Relaxed structures: In5As2Sb3

Biaxial strain was applied to In5As2Sb3 in the (001) plane. Positive strain is tensile. The atoms and the rest of the lattice relaxed, so that the only stress is the imposed one.

In5As2Sb3 (Imm2), relaxed in BEEF-vdW (VASP):
{"group": "Imm2", "cell": {"a": 4.608, "b": 23.044, "c": 6.482}, "sites": [["As", "4d", 0, 0.2032, 0.2487], ["In", "2b", 0, 0.5, 0.0128], ["In", "4d", 0, 0.1061, 0.0129], ["In", "4d", 0, 0.2941, 0.9815], ["Sb", "2a", 0, 0, 0.2512], ["Sb", "4d", 0, 0.3946, 0.2499]]}

In5As2Sb3 (Imm2), relaxed in r2SCAN+D4 (our DFT code):
{"group": "Imm2", "cell": {"a": 4.497, "b": 22.51, "c": 6.333}, "sites": [["As", "4d", 0, 0.2967, 0.7512], ["In", "2a", 0, 0, 0.986], ["In", "4d", 0, 0.206, 0.0194], ["In", "4d", 0, 0.3939, 0.9865], ["Sb", "2b", 0, 0.5, 0.749], ["Sb", "4d", 0, 0.1057, 0.7505]]}

In5As2Sb3 (Imm2), relaxed in HSE06 (our DFT code):
{"group": "Imm2", "cell": {"a": 4.51, "b": 22.547, "c": 6.348}, "sites": [["As", "4d", 0, 0.2969, 0.7511], ["In", "2a", 0, 0, 0.9877], ["In", "4d", 0, 0.2058, 0.0182], ["In", "4d", 0, 0.3941, 0.9874], ["Sb", "2b", 0, 0.5, 0.7487], ["Sb", "4d", 0, 0.1054, 0.7501]]}

In5As2Sb3 (Imm2), relaxed in HISS (our DFT code):
{"group": "Imm2", "cell": {"a": 4.476, "b": 22.393, "c": 6.305}, "sites": [["As", "4d", 0, 0.2032, 0.7513], ["In", "2b", 0, 0.5, 0.9875], ["In", "4d", 0, 0.1059, 0.9872], ["In", "4d", 0, 0.2942, 0.0183], ["Sb", "2a", 0, 0, 0.7486], ["Sb", "4d", 0, 0.3946, 0.7501]]}

In5As2Sb3 (Imm2), -1.5% biaxial strain in the (001) plane, relaxed in r2SCAN (our DFT code):
{"group": "Imm2", "cell": {"a": 4.446, "b": 22.251, "c": 6.458}, "sites": [["As", "4d", 0, 0.2034, 0.7519], ["In", "2b", 0, 0.5, 0.9855], ["In", "4d", 0, 0.106, 0.9864], ["In", "4d", 0, 0.2941, 0.0198], ["Sb", "2a", 0, 0, 0.7481], ["Sb", "4d", 0, 0.3942, 0.7502]]}

In5As2Sb3 (Imm2), -1.5% biaxial strain in the (001) plane, relaxed in PBEsol (our DFT code):
{"group": "Imm2", "cell": {"a": 4.426, "b": 22.135, "c": 6.427}, "sites": [["As", "4d", 0, 0.2035, 0.7517], ["In", "2b", 0, 0.5, 0.9853], ["In", "4d", 0, 0.106, 0.9865], ["In", "4d", 0, 0.2941, 0.0201], ["Sb", "2a", 0, 0, 0.7479], ["Sb", "4d", 0, 0.3941, 0.7501]]}

In5As2Sb3 (Imm2), -1.5% biaxial strain in the (001) plane, relaxed in r2SCAN+D4 (our DFT code):
{"group": "Imm2", "cell": {"a": 4.43, "b": 22.172, "c": 6.436}, "sites": [["As", "4d", 0, 0.2035, 0.2482], ["In", "2b", 0, 0.5, 0.0149], ["In", "4d", 0, 0.106, 0.0137], ["In", "4d", 0, 0.2941, 0.98], ["Sb", "2a", 0, 0, 0.2519], ["Sb", "4d", 0, 0.3941, 0.2498]]}

In5As2Sb3 (Imm2), -1.5% biaxial strain in the (001) plane, relaxed in HSE06 (our DFT code):
{"group": "Imm2", "cell": {"a": 4.442, "b": 22.209, "c": 6.446}, "sites": [["As", "4d", 0, 0.2967, 0.7517], ["In", "2a", 0, 0, 0.9869], ["In", "4d", 0, 0.2057, 0.0188], ["In", "4d", 0, 0.3942, 0.9872], ["Sb", "2b", 0, 0.5, 0.7479], ["Sb", "4d", 0, 0.1056, 0.7499]]}

In5As2Sb3 (Imm2), -1.5% biaxial strain in the (001) plane, relaxed in HISS (our DFT code):
{"group": "Imm2", "cell": {"a": 4.409, "b": 22.058, "c": 6.402}, "sites": [["As", "4d", 0, 0.2033, 0.7518], ["In", "2b", 0, 0.5, 0.9867], ["In", "4d", 0, 0.1058, 0.9871], ["In", "4d", 0, 0.2943, 0.0189], ["Sb", "2a", 0, 0, 0.7479], ["Sb", "4d", 0, 0.3944, 0.7499]]}

In5As2Sb3 (Imm2), -1.5% biaxial strain in the (001) plane, relaxed in LDA (SIESTA):
{"group": "Imm2", "cell": {"a": 4.402, "b": 22.014, "c": 6.392}, "sites": [["As", "4d", 0, 0.2033, 0.2485], ["In", "2b", 0, 0.5, 0.0142], ["In", "4d", 0, 0.1057, 0.013], ["In", "4d", 0, 0.2942, 0.9807], ["Sb", "2a", 0, 0, 0.2519], ["Sb", "4d", 0, 0.3942, 0.2498]]}

In5As2Sb3 (Imm2), -3% biaxial strain in the (001) plane, relaxed in r2SCAN (our DFT code):
{"group": "Imm2", "cell": {"a": 4.378, "b": 21.913, "c": 6.557}, "sites": [["As", "4d", 0, 0.2964, 0.7525], ["In", "2a", 0, 0, 0.9847], ["In", "4d", 0, 0.2058, 0.0204], ["In", "4d", 0, 0.3941, 0.9863], ["Sb", "2b", 0, 0.5, 0.7472], ["Sb", "4d", 0, 0.1061, 0.7499]]}

In5As2Sb3 (Imm2), -3% biaxial strain in the (001) plane, relaxed in PBEsol (our DFT code):
{"group": "Imm2", "cell": {"a": 4.359, "b": 21.798, "c": 6.529}, "sites": [["As", "4d", 0, 0.2036, 0.7524], ["In", "2b", 0, 0.5, 0.9843], ["In", "4d", 0, 0.1058, 0.9863], ["In", "4d", 0, 0.2941, 0.0208], ["Sb", "2a", 0, 0, 0.747], ["Sb", "4d", 0, 0.3938, 0.7498]]}

In5As2Sb3 (Imm2), -3% biaxial strain in the (001) plane, relaxed in r2SCAN+D4 (our DFT code):
{"group": "Imm2", "cell": {"a": 4.362, "b": 21.835, "c": 6.537}, "sites": [["As", "4d", 0, 0.2036, 0.7525], ["In", "2b", 0, 0.5, 0.9843], ["In", "4d", 0, 0.1059, 0.9861], ["In", "4d", 0, 0.2941, 0.0206], ["Sb", "2a", 0, 0, 0.7472], ["Sb", "4d", 0, 0.3938, 0.75]]}

In5As2Sb3 (Imm2), -3% biaxial strain in the (001) plane, relaxed in HSE06 (our DFT code):
{"group": "Imm2", "cell": {"a": 4.375, "b": 21.871, "c": 6.543}, "sites": [["As", "4d", 0, 0.2034, 0.2478], ["In", "2b", 0, 0.5, 0.0139], ["In", "4d", 0, 0.1057, 0.013], ["In", "4d", 0, 0.2943, 0.9805], ["Sb", "2a", 0, 0, 0.2529], ["Sb", "4d", 0, 0.3942, 0.2503]]}

In5As2Sb3 (Imm2), -3% biaxial strain in the (001) plane, relaxed in HISS (our DFT code):
{"group": "Imm2", "cell": {"a": 4.342, "b": 21.723, "c": 6.497}, "sites": [["As", "4d", 0, 0.2035, 0.7523], ["In", "2b", 0, 0.5, 0.986], ["In", "4d", 0, 0.1057, 0.9869], ["In", "4d", 0, 0.2944, 0.0195], ["Sb", "2a", 0, 0, 0.7472], ["Sb", "4d", 0, 0.3942, 0.7497]]}

In5As2Sb3 (Imm2), -3% biaxial strain in the (001) plane, relaxed in LDA (SIESTA):
{"group": "Imm2", "cell": {"a": 4.335, "b": 21.679, "c": 6.494}, "sites": [["As", "4d", 0, 0.2965, 0.7522], ["In", "2a", 0, 0, 0.9849], ["In", "4d", 0, 0.2057, 0.02], ["In", "4d", 0, 0.3944, 0.9869], ["Sb", "2b", 0, 0.5, 0.7472], ["Sb", "4d", 0, 0.106, 0.7499]]}

In5As2Sb3 (Imm2), -4.5% biaxial strain in the (001) plane, relaxed in r2SCAN (our DFT code):
{"group": "Imm2", "cell": {"a": 4.311, "b": 21.574, "c": 6.656}, "sites": [["As", "4d", 0, 0.2038, 0.7531], ["In", "2b", 0, 0.5, 0.9839], ["In", "4d", 0, 0.1057, 0.9861], ["In", "4d", 0, 0.2943, 0.021], ["Sb", "2a", 0, 0, 0.7464], ["Sb", "4d", 0, 0.3937, 0.7497]]}

In5As2Sb3 (Imm2), -4.5% biaxial strain in the (001) plane, relaxed in PBEsol (our DFT code):
{"group": "Imm2", "cell": {"a": 4.292, "b": 21.461, "c": 6.63}, "sites": [["As", "4d", 0, 0.2039, 0.7532], ["In", "2b", 0, 0.5, 0.9833], ["In", "4d", 0, 0.1057, 0.9861], ["In", "4d", 0, 0.2942, 0.0216], ["Sb", "2a", 0, 0, 0.7459], ["Sb", "4d", 0, 0.3935, 0.7496]]}

In5As2Sb3 (Imm2), -4.5% biaxial strain in the (001) plane, relaxed in BEEF-vdW (VASP):
{"group": "Imm2", "cell": {"a": 4.401, "b": 22.007, "c": 6.779}, "sites": [["As", "4d", 0, 0.2037, 0.7534], ["In", "2b", 0, 0.5, 0.9842], ["In", "4d", 0, 0.1056, 0.9864], ["In", "4d", 0, 0.2944, 0.0208], ["Sb", "2a", 0, 0, 0.7459], ["Sb", "4d", 0, 0.3938, 0.7493]]}

In5As2Sb3 (Imm2), -4.5% biaxial strain in the (001) plane, relaxed in r2SCAN+D4 (our DFT code):
{"group": "Imm2", "cell": {"a": 4.295, "b": 21.497, "c": 6.636}, "sites": [["As", "4d", 0, 0.2038, 0.7531], ["In", "2b", 0, 0.5, 0.9835], ["In", "4d", 0, 0.1057, 0.986], ["In", "4d", 0, 0.2942, 0.0212], ["Sb", "2a", 0, 0, 0.7463], ["Sb", "4d", 0, 0.3936, 0.7498]]}

In5As2Sb3 (Imm2), -4.5% biaxial strain in the (001) plane, relaxed in HSE06 (our DFT code):
{"group": "Imm2", "cell": {"a": 4.307, "b": 21.532, "c": 6.649}, "sites": [["As", "4d", 0, 0.2037, 0.2471], ["In", "2b", 0, 0.5, 0.0154], ["In", "4d", 0, 0.1056, 0.0135], ["In", "4d", 0, 0.2944, 0.9795], ["Sb", "2a", 0, 0, 0.2536], ["Sb", "4d", 0, 0.3938, 0.2504]]}

In5As2Sb3 (Imm2), -4.5% biaxial strain in the (001) plane, relaxed in HISS (our DFT code):
{"group": "Imm2", "cell": {"a": 4.275, "b": 21.387, "c": 6.591}, "sites": [["As", "4d", 0, 0.2036, 0.7528], ["In", "2b", 0, 0.5, 0.9852], ["In", "4d", 0, 0.1056, 0.9867], ["In", "4d", 0, 0.2944, 0.0201], ["Sb", "2a", 0, 0, 0.7465], ["Sb", "4d", 0, 0.3939, 0.7496]]}

In5As2Sb3 (Imm2), -4.5% biaxial strain in the (001) plane, relaxed in LDA (SIESTA):
{"group": "Imm2", "cell": {"a": 4.268, "b": 21.344, "c": 6.595}, "sites": [["As", "4d", 0, 0.2037, 0.2471], ["In", "2b", 0, 0.5, 0.0159], ["In", "4d", 0, 0.1055, 0.0133], ["In", "4d", 0, 0.2943, 0.9794], ["Sb", "2a", 0, 0, 0.2538], ["Sb", "4d", 0, 0.3937, 0.2503]]}

In5As2Sb3 (Imm2), -4.5% biaxial strain in the (001) plane, other dimensions held, relaxed in r2SCAN (our DFT code):
{"group": "Imm2", "cell": {"a": 4.311, "b": 21.574, "c": 6.357}, "sites": [["As", "4d", 0, 0.2963, 0.752], ["In", "2a", 0, 0, 0.9825], ["In", "4d", 0, 0.2062, 0.0221], ["In", "4d", 0, 0.3942, 0.9857], ["Sb", "2b", 0, 0.5, 0.747], ["Sb", "4d", 0, 0.1066, 0.7505]]}

In5As2Sb3 (Imm2), -4.5% biaxial strain in the (001) plane, other dimensions held, relaxed in PBEsol (our DFT code):
{"group": "Imm2", "cell": {"a": 4.292, "b": 21.461, "c": 6.322}, "sites": [["As", "4d", 0, 0.2037, 0.2479], ["In", "2b", 0, 0.5, 0.0185], ["In", "4d", 0, 0.1057, 0.0144], ["In", "4d", 0, 0.2937, 0.9771], ["Sb", "2a", 0, 0, 0.2535], ["Sb", "4d", 0, 0.3931, 0.2495]]}

In5As2Sb3 (Imm2), -4.5% biaxial strain in the (001) plane, other dimensions held, relaxed in r2SCAN+D4 (our DFT code):
{"group": "Imm2", "cell": {"a": 4.295, "b": 21.497, "c": 6.333}, "sites": [["As", "4d", 0, 0.2037, 0.2479], ["In", "2b", 0, 0.5, 0.0181], ["In", "4d", 0, 0.1057, 0.0145], ["In", "4d", 0, 0.2938, 0.9775], ["Sb", "2a", 0, 0, 0.2531], ["Sb", "4d", 0, 0.3933, 0.2494]]}

In5As2Sb3 (Imm2), -4.5% biaxial strain in the (001) plane, other dimensions held, relaxed in HSE06 (our DFT code):
{"group": "Imm2", "cell": {"a": 4.307, "b": 21.532, "c": 6.347}, "sites": [["As", "4d", 0, 0.2964, 0.2481], ["In", "2a", 0, 0, 0.0169], ["In", "4d", 0, 0.2061, 0.9783], ["In", "4d", 0, 0.3943, 0.014], ["Sb", "2b", 0, 0.5, 0.253], ["Sb", "4d", 0, 0.1064, 0.2497]]}

In5As2Sb3 (Imm2), -4.5% biaxial strain in the (001) plane, other dimensions held, relaxed in HISS (our DFT code):
{"group": "Imm2", "cell": {"a": 4.275, "b": 21.387, "c": 6.306}, "sites": [["As", "4d", 0, 0.2964, 0.7519], ["In", "2a", 0, 0, 0.9832], ["In", "4d", 0, 0.206, 0.0216], ["In", "4d", 0, 0.3943, 0.9859], ["Sb", "2b", 0, 0.5, 0.7472], ["Sb", "4d", 0, 0.1064, 0.7504]]}

In5As2Sb3 (Imm2), -4.5% biaxial strain in the (001) plane, other dimensions held, relaxed in LDA (SIESTA):
{"group": "Imm2", "cell": {"a": 4.268, "b": 21.344, "c": 6.288}, "sites": [["As", "4d", 0, 0.2965, 0.2483], ["In", "2a", 0, 0, 0.0176], ["In", "4d", 0, 0.2061, 0.9782], ["In", "4d", 0, 0.3945, 0.0138], ["Sb", "2b", 0, 0.5, 0.2531], ["Sb", "4d", 0, 0.1066, 0.2494]]}
